Crystal record: CaNi4Ga3 (R-3m)

CaNi4Ga3 was built from MgNi4Ga3 (R-3m) by replacing Mg by Ca.

VASP relaxed the cell in r2SCAN, with PBE PAW potentials (Ca_sv, Ni, Ga_d), a 450 eV cutoff, Gaussian smearing of 0.1 eV. A copy was also relaxed with the machine-learned potential MACE-MPA-0.

Computing times, on virtual CPUs of a shared AMD EPYC server
Method | k-points | One run
r2SCAN (VASP) | 10×10×10 | 3 min on 12 CPUs
r2SCAN-L (VASP) | 10×10×10 | 3.6 min on 8 CPUs
MACE-MPA-0 | n/a | under 1 s on 1 CPU
One run is the wall time to compute the 8-atom cell from scratch, at fixed geometry with those k-points, plus any analysis of its bands, orbitals and charges, which differs between methods.

The cell's proportions changed by 26% as it relaxed. The properties listed below are for a state with no moment on Ni. The density of states is a broadened average over interpolated bands, and can be 20% or more from the value at the Fermi level itself.

Property | r2SCAN | MACE-MPA-0
Formation energy (eV/atom) | −0.344 | −0.364
Volume per atom (Å³) | 14.71 | 15.33
Bulk modulus (GPa) | n/a | 90
Density of states at E_F (states/eV per atom) | 0.53 | n/a

It has no band gap in r2SCAN, and the states at the Fermi level are mainly Ni d.

At 0 K, MACE-MPA-0 finds no imaginary vibration in a supercell of 32 atoms.

data_CaNi4Ga3
_symmetry_space_group_name_H-M 'R-3m'
_symmetry_Int_Tables_number 166
_cell_length_a 4.027
_cell_length_b 4.027
_cell_length_c 25.142
_cell_angle_alpha 90
_cell_angle_beta 90
_cell_angle_gamma 120
loop_
_atom_site_label
_atom_site_fract_x
_atom_site_fract_y
_atom_site_fract_z
Ca1 0 0 0
Ni1 0 0 0.133
Ni2 0 0 0.4098
Ga1 0 0 0.5
Ga2 0 0 0.2424